Relaxed structures: YCoGa5

In YCoGa5, every Y atom was replaced by Sc, Ti or Er. Each began in the structure of YCoGa5, and the atoms and the lattice relaxed within its symmetry.

TiCoGa5 (P4/mmm), relaxed in PBE (our DFT code):
{"group": "P4/mmm", "cell": {"a": 4.08, "c": 6.502}, "sites": [["Co", "1b", 0, 0, 0.5], ["Ga", "1c", 0.5, 0.5, 0], ["Ga", "4i", 0, 0.5, 0.2968], ["Ti", "1a", 0, 0, 0]]}

TiCoGa5 (P4/mmm), relaxed in LDA (CP2K):
{"group": "P4/mmm", "cell": {"a": 3.981, "c": 6.36}, "sites": [["Co", "1b", 0, 0, 0.5], ["Ga", "1c", 0.5, 0.5, 0], ["Ga", "4i", 0, 0.5, 0.2961], ["Ti", "1a", 0, 0, 0]]}

ErCoGa5 (P4/mmm), spin-polarized, relaxed in PBE (our DFT code):
{"group": "P4/mmm", "cell": {"a": 4.222, "c": 6.792}, "sites": [["Co", "1b", 0, 0, 0.5], ["Er", "1a", 0, 0, 0], ["Ga", "1c", 0.5, 0.5, 0], ["Ga", "4i", 0, 0.5, 0.3088]]}

ScCoGa5 (P4/mmm), held on the lattice of YCoGa5, relaxed in PBE (our DFT code):
{"group": "P4/mmm", "cell": {"a": 4.229, "c": 6.834}, "sites": [["Co", "1b", 0, 0, 0.5], ["Ga", "1c", 0.5, 0.5, 0], ["Ga", "4i", 0, 0.5, 0.3061], ["Sc", "1a", 0, 0, 0]]}
